Relaxed structures: Cu2GeS3

In Cu2GeS3, one S atom in 15 (next to 2 Cu and 2 Ge) was replaced by F, I or Bi. All runs used one cell of 30 atoms, in which the atoms and the lattice relaxed.

Cu2GeS3 (started in Imm2), relaxed in vdW-DF3-opt1 (Quantum ESPRESSO):
{"group": "Cm", "cell": {"a": 6.443, "b": 11.07, "c": 3.76, "beta": 125.7}, "sites": [["Cu", "4b", 0.0011, 0.3331, 0.0012], ["Ge", "2a", 0.471, 0.5, 0.9709], ["S", "2a", 0.2456, 0, 0.7455], ["S", "4b", 0.2397, 0.3303, 0.7397]]}

Cu2GeS3 (Imm2), relaxed in r2SCAN+SOC (our DFT code):
{"group": "Imm2", "cell": {"a": 3.747, "b": 11.104, "c": 5.277}, "sites": [["Cu", "4d", 0, 0.1666, 0.9999], ["Ge", "2b", 0, 0.5, 0.0304], ["S", "2a", 0, 0, 0.2591], ["S", "4d", 0, 0.3322, 0.2562]]}

F substituting for S (next to 2 Cu and 2 Ge) in Cu2GeS3 (Imm2), 1 in 15, relaxed in r2SCAN (our DFT code):
30
Lattice="-5.7022 5.5587 -2.6339 5.7022 5.5587 2.6339 7.5858 0 -5.2314" pbc="T T T"
S 0.191 5.559 -6.637
S 3.859 5.559 -6.644
Cu 3.842 3.64 -5.301
Cu 3.842 7.478 -5.301
S 1.959 3.677 -4.01
S 5.718 3.708 -3.998
S 1.959 7.441 -4.01
S 5.718 7.409 -3.998
S 9.551 3.776 -3.935
S 9.551 7.342 -3.935
Ge -1.86 5.559 -2.807
Ge 1.843 5.559 -2.829
Ge 5.448 5.559 -2.828
Cu 5.785 1.871 -2.666
Cu 5.785 9.247 -2.666
Ge 9.355 5.559 -2.42
Cu 1.949 2.215 -2.329
Cu 1.949 8.902 -2.329
F 6.613 5.559 -1.505
S 0 1.872 -1.367
S 3.905 1.855 -1.391
S 0.007 5.559 -1.376
S 3.662 5.559 -1.382
S 0 9.246 -1.367
S 3.905 9.262 -1.391
Cu 0.091 3.701 0.036
Cu 3.801 3.687 -0.014
Cu 0.091 7.417 0.036
Cu 3.801 7.431 -0.014
Ge 5.774 5.559 2.47

F substituting for S (next to 2 Cu and 2 Ge) in Cu2GeS3 (Imm2), 1 in 15, relaxed in PBEsol (our DFT code):
30
Lattice="-5.669 5.5297 -2.6107 5.669 5.5297 2.6107 7.5393 0 -5.18" pbc="T T T"
S 0.169 5.53 -6.551
S 3.826 5.53 -6.546
Cu 3.816 3.63 -5.257
Cu 3.816 7.429 -5.257
S 1.95 3.638 -3.986
S 5.684 3.659 -3.983
S 1.95 7.422 -3.986
S 5.684 7.4 -3.983
S 9.484 3.749 -3.899
S 9.484 7.311 -3.899
Ge -1.846 5.53 -2.769
Ge 1.836 5.53 -2.796
Ge 5.42 5.53 -2.816
Cu 5.751 1.858 -2.639
Cu 5.751 9.202 -2.639
Ge 9.278 5.53 -2.368
Cu 1.938 2.225 -2.29
Cu 1.938 8.835 -2.29
F 6.633 5.53 -1.513
S -0.011 1.881 -1.367
S 3.887 1.866 -1.382
S -0.011 9.179 -1.367
S 3.887 9.193 -1.382
S 0.009 5.53 -1.323
S 3.655 5.53 -1.333
Cu 0.088 3.681 0.022
Cu 3.771 3.673 -0.018
Cu 0.088 7.378 0.022
Cu 3.771 7.386 -0.018
Ge 5.738 5.53 2.452

F substituting for S (next to 2 Cu and 2 Ge) in Cu2GeS3 (Imm2), 1 in 15, relaxed in vdW-DF3-opt1 (Quantum ESPRESSO):
30
Lattice="-5.6891 5.5409 -2.6109 5.6891 5.5409 2.6109 7.571 0 -5.1913" pbc="T T T"
S 0.174 5.541 -6.563
S 3.841 5.541 -6.562
Cu 3.843 3.636 -5.264
Cu 3.843 7.446 -5.264
S 1.964 3.645 -4.002
S 5.716 3.672 -3.986
S 1.964 7.437 -4.002
S 5.716 7.409 -3.986
S 9.524 3.764 -3.899
S 9.524 7.318 -3.899
Ge -1.858 5.541 -2.778
Ge 1.846 5.541 -2.801
Ge 5.45 5.541 -2.803
Cu 5.772 1.864 -2.645
Cu 5.772 9.218 -2.645
Cu 1.941 2.185 -2.335
Ge 9.298 5.541 -2.348
Cu 1.941 8.897 -2.335
F 6.658 5.541 -1.471
S -0.007 1.888 -1.375
S 3.893 1.869 -1.398
S -0.007 9.194 -1.375
S 3.893 9.213 -1.398
S 0.008 5.541 -1.328
S 3.67 5.541 -1.33
Cu 0.095 3.688 0.028
Cu 3.782 3.673 -0.015
Cu 0.095 7.394 0.028
Cu 3.782 7.408 -0.015
Ge 5.752 5.541 2.443

F substituting for S (next to 2 Cu and 2 Ge) in Cu2GeS3 (Imm2), 1 in 15, relaxed in HSE06 (our DFT code):
30
Lattice="-5.734 5.5954 -2.6819 5.734 5.5954 2.6819 7.6082 0 -5.2834" pbc="T T T"
S 0.192 5.595 -6.753
S 3.867 5.595 -6.773
Cu 3.835 3.652 -5.359
Cu 3.835 7.539 -5.359
Cu 7.699 3.714 -5.213
Cu 7.699 7.476 -5.213
S 1.945 3.725 -4.03
S 5.71 3.755 -4.024
S 9.589 3.814 -3.958
S 5.71 7.436 -4.024
S 9.589 7.376 -3.958
S 1.945 7.466 -4.03
Ge -1.872 5.595 -2.857
Ge 1.835 5.595 -2.872
Ge 5.451 5.595 -2.871
Cu 5.811 1.876 -2.694
Cu 5.811 9.314 -2.694
Ge 9.443 5.595 -2.48
Cu 1.96 2.231 -2.337
Cu 1.96 8.96 -2.337
F 6.627 5.595 -1.571
S -0.005 5.595 -1.451
S 3.925 1.845 -1.374
S 0 1.862 -1.355
S 3.653 5.595 -1.447
S 0 9.329 -1.355
S 3.925 9.346 -1.374
Cu 3.834 3.705 0.009
Cu 3.834 7.485 0.009
Ge 5.82 5.595 2.512

I substituting for S (next to 2 Cu and 2 Ge) in Cu2GeS3 (Imm2), 1 in 15, relaxed in r2SCAN (our DFT code):
30
Lattice="-5.8557 5.5744 -2.6196 5.8557 5.5744 2.6196 7.8066 0 -5.2369" pbc="T T T"
S 0.137 5.574 -6.623
S 3.921 5.574 -6.622
Cu 3.869 3.689 -5.255
Cu 3.869 7.459 -5.255
Cu 7.788 3.742 -5.201
Cu 7.788 7.407 -5.201
S 1.945 3.713 -3.988
S 5.807 3.688 -4.04
S 9.774 3.699 -4.045
S 1.945 7.436 -3.988
S 9.774 7.449 -4.045
S 5.807 7.46 -4.04
Ge 5.554 5.574 -2.894
Ge 10.044 5.574 -2.875
Ge 1.87 5.574 -2.775
Ge -1.94 5.574 -2.745
Cu 5.879 1.871 -2.633
Cu 5.879 9.278 -2.633
Cu 1.966 2.179 -2.302
Cu 1.966 8.97 -2.302
S 3.974 1.867 -1.354
S -0.027 5.574 -1.38
S 3.785 5.574 -1.404
S 3.974 9.282 -1.354
S -0.032 1.877 -1.326
I 7.789 5.574 -1.347
S -0.032 9.271 -1.326
Cu 3.923 3.721 0.001
Cu 3.923 7.428 0.001
Ge 5.937 5.574 2.497

I substituting for S (next to 2 Cu and 2 Ge) in Cu2GeS3 (Imm2), 1 in 15, relaxed in PBEsol (our DFT code):
30
Lattice="-5.8161 5.537 -2.596 5.8161 5.537 2.596 7.7538 0 -5.1898" pbc="T T T"
S 0.124 5.537 -6.531
S 3.894 5.537 -6.529
Cu 3.85 3.672 -5.198
Cu 7.737 3.716 -5.162
Cu 3.85 7.401 -5.198
Cu 7.737 7.358 -5.162
S 5.78 3.634 -4.016
S 9.698 3.643 -4.023
S 1.936 3.667 -3.967
S 1.936 7.407 -3.967
S 5.78 7.44 -4.016
S 9.698 7.431 -4.023
Ge 5.521 5.537 -2.876
Ge 9.977 5.537 -2.864
Ge -1.931 5.537 -2.714
Ge 1.864 5.537 -2.743
Cu 5.839 1.852 -2.601
Cu 5.839 9.222 -2.601
Cu 1.95 2.143 -2.3
Cu 1.95 8.931 -2.3
S 3.946 1.877 -1.353
S 3.769 5.537 -1.358
S 3.946 9.197 -1.353
S -0.037 1.884 -1.33
S -0.025 5.537 -1.341
I 7.741 5.537 -1.316
S -0.037 9.19 -1.33
Cu 3.89 3.702 0.005
Cu 3.89 7.372 0.005
Ge 5.891 5.537 2.481

I substituting for S (next to 2 Cu and 2 Ge) in Cu2GeS3 (Imm2), 1 in 15, relaxed in vdW-DF3-opt1 (Quantum ESPRESSO):
30
Lattice="-5.8401 5.5567 -2.6049 5.8401 5.5567 2.6049 7.7853 0 -5.2063" pbc="T T T"
S 0.131 5.557 -6.55
S 3.907 5.557 -6.548
Cu 3.862 3.679 -5.217
Cu 7.765 3.729 -5.176
Cu 3.862 7.435 -5.217
Cu 7.765 7.385 -5.176
S 5.799 3.648 -4.032
S 1.944 3.678 -3.979
S 9.738 3.656 -4.042
S 1.944 7.436 -3.979
S 5.799 7.465 -4.032
S 9.738 7.457 -4.042
Ge 5.546 5.557 -2.883
Ge 10.016 5.557 -2.875
Ge 1.87 5.557 -2.754
Ge -1.94 5.557 -2.724
Cu 5.867 1.862 -2.61
Cu 5.867 9.251 -2.61
Cu 1.959 2.16 -2.294
Cu 1.959 8.953 -2.294
S 3.966 1.882 -1.361
S 3.784 5.557 -1.363
S 3.966 9.231 -1.361
S -0.039 1.89 -1.334
S -0.027 5.557 -1.345
I 7.77 5.557 -1.318
S -0.039 9.224 -1.334
Cu 3.909 3.711 0.003
Cu 3.909 7.402 0.003
Ge 5.915 5.557 2.491

I substituting for S (next to 2 Cu and 2 Ge) in Cu2GeS3 (Imm2), 1 in 15, relaxed in HSE06 (our DFT code):
30
Lattice="-5.8621 5.6048 -2.6563 5.8621 5.6048 2.6563 7.8144 0 -5.3087" pbc="T T T"
S 3.944 5.605 -6.766
Cu 3.871 3.708 -5.324
Cu 7.798 3.776 -5.256
Cu 7.798 7.433 -5.256
Cu 3.871 7.502 -5.324
S 5.804 3.74 -4.069
S 9.795 3.751 -4.073
S 5.804 7.469 -4.069
S 9.795 7.459 -4.073
S 1.94 3.752 -4.024
S 1.94 7.457 -4.024
Ge 5.552 5.605 -2.929
Ge 10.056 5.605 -2.905
Ge -1.94 5.605 -2.803
Ge 1.862 5.605 -2.836
Cu 5.88 1.884 -2.667
Cu 5.88 9.326 -2.667
Cu 1.968 2.185 -2.335
Cu 1.968 9.024 -2.335
S -0.031 5.605 -1.451
S 3.769 5.605 -1.476
S 11.87 5.605 -1.456
S 3.977 1.852 -1.352
I 7.788 5.605 -1.399
S 3.977 9.357 -1.352
S -0.026 1.868 -1.319
S -0.026 9.342 -1.319
Cu 3.936 3.737 0.009
Cu 3.936 7.473 0.009
Ge 5.955 5.605 2.513

Bi substituting for S (next to 2 Cu and 2 Ge) in Cu2GeS3 (Imm2), 1 in 15, relaxed in r2SCAN (our DFT code):
30
Lattice="-5.6815 5.582 -2.6776 5.6815 5.582 2.6776 7.5782 0 -5.3615" pbc="T T T"
S 3.794 5.582 -6.771
Cu 3.751 3.688 -5.454
Cu 3.751 7.476 -5.454
Cu 7.55 3.756 -5.326
Cu 7.55 7.408 -5.326
S 1.898 3.688 -4.076
S 5.607 3.71 -4.137
S 9.502 3.728 -4.144
S 9.502 7.436 -4.144
S 1.898 7.476 -4.076
S 5.607 7.454 -4.137
Ge 1.86 5.582 -2.903
Ge 5.625 5.582 -2.909
Ge 9.51 5.582 -2.892
Cu 5.724 1.885 -2.758
Ge -1.868 5.582 -2.826
Cu 5.724 9.279 -2.758
Cu 1.913 2.227 -2.356
Cu 1.913 8.937 -2.356
S 3.704 5.582 -1.486
S 3.901 1.881 -1.355
S -0.005 5.582 -1.413
S 11.452 5.582 -1.442
S 3.901 9.283 -1.355
S -0.064 1.893 -1.328
S -0.064 9.271 -1.328
Bi 7.563 5.582 -1.046
Cu 3.801 3.766 -0.067
Cu 3.801 7.398 -0.067
Ge 5.708 5.582 2.533

Bi substituting for S (next to 2 Cu and 2 Ge) in Cu2GeS3 (Imm2), 1 in 15, relaxed in PBEsol (our DFT code):
30
Lattice="-5.6605 5.5461 -2.6473 5.6605 5.5461 2.6473 7.5507 0 -5.302" pbc="T T T"
S 3.776 5.546 -6.66
Cu 3.738 3.663 -5.387
Cu 3.738 7.429 -5.387
Cu 7.528 3.735 -5.276
Cu 7.528 7.357 -5.276
S 1.893 3.625 -4.051
S 5.595 3.667 -4.11
S 9.465 3.684 -4.114
S 5.595 7.425 -4.11
S 9.465 7.408 -4.114
S 1.893 7.467 -4.051
Ge 1.852 5.546 -2.884
Ge 5.612 5.546 -2.875
Ge 9.468 5.546 -2.853
Ge -1.864 5.546 -2.786
Cu 5.708 1.872 -2.729
Cu 5.708 9.22 -2.729
Cu 1.904 2.234 -2.3
Cu 1.904 8.858 -2.3
S 3.697 5.546 -1.454
S 3.894 1.889 -1.361
S 0.003 5.546 -1.374
S 11.4 5.546 -1.399
S 3.894 9.203 -1.361
S -0.076 1.902 -1.332
S -0.076 9.19 -1.332
Bi 7.532 5.546 -0.995
Cu 3.78 3.744 -0.073
Cu 3.78 7.348 -0.073
Ge 5.686 5.546 2.509

Bi substituting for S (next to 2 Cu and 2 Ge) in Cu2GeS3 (Imm2), 1 in 15, relaxed in vdW-DF3-opt1 (Quantum ESPRESSO):
30
Lattice="-5.683 5.5631 -2.6554 5.683 5.5631 2.6554 7.5818 0 -5.3205" pbc="T T T"
S 3.789 5.563 -6.682
Cu 3.751 3.671 -5.408
Cu 3.751 7.456 -5.408
Cu 7.556 3.749 -5.287
Cu 7.556 7.377 -5.287
S 1.901 3.631 -4.067
S 5.614 3.683 -4.124
S 9.506 3.699 -4.13
S 5.614 7.444 -4.124
S 9.506 7.428 -4.13
S 1.901 7.495 -4.067
Ge 1.857 5.563 -2.896
Ge 5.639 5.563 -2.877
Ge 9.508 5.563 -2.86
Ge -1.873 5.563 -2.796
Cu 5.733 1.883 -2.741
Cu 5.733 9.243 -2.741
Cu 1.912 2.237 -2.306
Cu 1.912 8.889 -2.306
S 3.711 5.563 -1.461
S 3.912 1.895 -1.37
S 0.001 5.563 -1.379
S 11.448 5.563 -1.405
S 3.912 9.232 -1.37
S -0.076 1.91 -1.337
S -0.076 9.216 -1.337
Bi 7.567 5.563 -0.999
Cu 3.799 3.756 -0.074
Cu 3.799 7.371 -0.074
Ge 5.707 5.563 2.517

Bi substituting for S (next to 2 Cu and 2 Ge) in Cu2GeS3 (Imm2), 1 in 15, relaxed in r2SCAN+SOC (our DFT code):
30
Lattice="-5.6907 5.582 -2.675 5.6907 5.582 2.675 7.5904 0 -5.356" pbc="T T T"
S 3.802 5.582 -6.765
Cu 3.757 3.687 -5.448
Cu 3.757 7.477 -5.448
Cu 7.562 3.755 -5.323
Cu 7.562 7.409 -5.323
S 1.9 3.691 -4.072
S 5.617 3.709 -4.135
S 9.516 3.727 -4.142
S 9.516 7.437 -4.142
S 1.9 7.473 -4.072
S 5.617 7.455 -4.135
Ge 1.86 5.582 -2.895
Ge 5.625 5.582 -2.907
Ge 9.537 5.582 -2.889
Cu 5.733 1.885 -2.755
Ge -1.871 5.582 -2.824
Cu 5.733 9.279 -2.755
Cu 1.916 2.234 -2.345
Cu 1.916 8.93 -2.345
S 3.705 5.582 -1.483
S 3.907 1.88 -1.357
S -0.006 5.582 -1.412
S 11.477 5.582 -1.441
S 3.907 9.284 -1.357
S -0.064 1.892 -1.33
S -0.064 9.272 -1.33
Bi 7.576 5.582 -1.042
Cu 3.806 3.765 -0.066
Cu 3.806 7.399 -0.066
Ge 5.721 5.582 2.53

Bi substituting for S (next to 2 Cu and 2 Ge) in Cu2GeS3 (Imm2), 1 in 15, relaxed in HSE06 (our DFT code):
30
Lattice="-5.6955 5.6011 -2.7127 5.6955 5.6011 2.7127 7.5953 0 -5.4285" pbc="T T T"
S 3.814 5.601 -6.92
Cu 3.764 3.697 -5.516
Cu 3.764 7.506 -5.516
Cu 7.571 3.77 -5.371
Cu 7.571 7.432 -5.371
S 5.617 3.751 -4.167
S 9.53 3.765 -4.17
S 9.53 7.438 -4.17
S 5.617 7.451 -4.167
S 1.893 3.723 -4.105
S 1.893 7.479 -4.105
Ge -1.873 5.601 -2.876
Ge 1.855 5.601 -2.943
Ge 5.627 5.601 -2.944
Ge 9.541 5.601 -2.926
Cu 5.738 1.888 -2.802
Cu 5.738 9.314 -2.802
Cu 1.917 2.248 -2.371
Cu 1.917 8.954 -2.371
S 3.696 5.601 -1.552
S -0.006 5.601 -1.486
S 11.489 5.601 -1.511
S 3.907 1.857 -1.356
S 3.907 9.346 -1.356
S -0.06 1.873 -1.33
S -0.06 9.329 -1.33
Bi 7.578 5.601 -1.076
Cu 3.806 3.784 -0.065
Cu 3.806 7.418 -0.065
Ge 5.729 5.601 2.549
